Crystal record: ScSbSe3 (Pnma)

This crystal was modelled from BiSbSe3 (Pnma) by replacing Bi by Sc.

Structure relaxed by PBE+D3(BJ) in the program VASP. Also run on that structure: the hybrid r2SCAN0 (our DFT code). Relaxed separately: the machine-learned potential PET-OMat-S+D3(BJ).

Computing times, on virtual CPUs of a shared Intel Xeon (Granite Rapids) server
Method | k-points | One run
PBE+D3(BJ) (VASP) | 2×5×2 | not given
r2SCAN0 (our DFT code) | 1×3×1 | 10 min on 2 CPUs
PET-OMat-S+D3(BJ) | n/a | under 1 s on 1 CPU
One run is the wall time to compute the 20-atom cell from scratch, at fixed geometry with those k-points, plus any analysis of its bands, orbitals and charges, which differs between methods.

The r2SCAN0 k-mesh misses a band edge, which was reached by a step of 0.33 eV along the PBE+D3(BJ) bands.

The crystal is orthorhombic (Pnma). Its primitive cell in POSCAR format:
ScSbSe3
1.0
11.0044 0 0
0 3.9433 0
0 0 10.7029
Se Sb Sc
12 4 4
Direct
0.613 0.75 0.0599
0.113 0.75 0.4401
0.387 0.25 0.9401
0.887 0.25 0.5599
0.7275 0.25 0.2937
0.2275 0.25 0.2063
0.2725 0.75 0.7063
0.7725 0.75 0.7937
0.5469 0.25 0.6446
0.0469 0.25 0.8554
0.4531 0.75 0.3554
0.9531 0.75 0.1446
0.6735 0.75 0.4626
0.1735 0.75 0.0374
0.3265 0.25 0.5374
0.8265 0.25 0.9626
0.4893 0.25 0.1686
0.9893 0.25 0.3314
0.5107 0.75 0.8314
0.0107 0.75 0.6686

Sc has 7 Se at 2.66 to 2.94 Å; Sb has 7 Se at 2.68 to 3.24 Å.

At 0 K, PET-OMat-S+D3(BJ) finds no imaginary vibration in a supercell of 80 atoms.

Method | Band gap (eV) | Formation energy (eV/atom) | Volume per atom (Å³) | Bulk modulus (GPa)
PBE+D3(BJ) | 0.96 | −0.960 | 23.22 | n/a
r2SCAN0 | 2.35 | n/a | n/a | n/a
PET-OMat-S+D3(BJ) | n/a | −0.961 | 23.28 | 52

In PBE+D3(BJ) the gap is indirect; the valence edge is mainly Se p; the conduction edge is mainly Sc d and Sb p.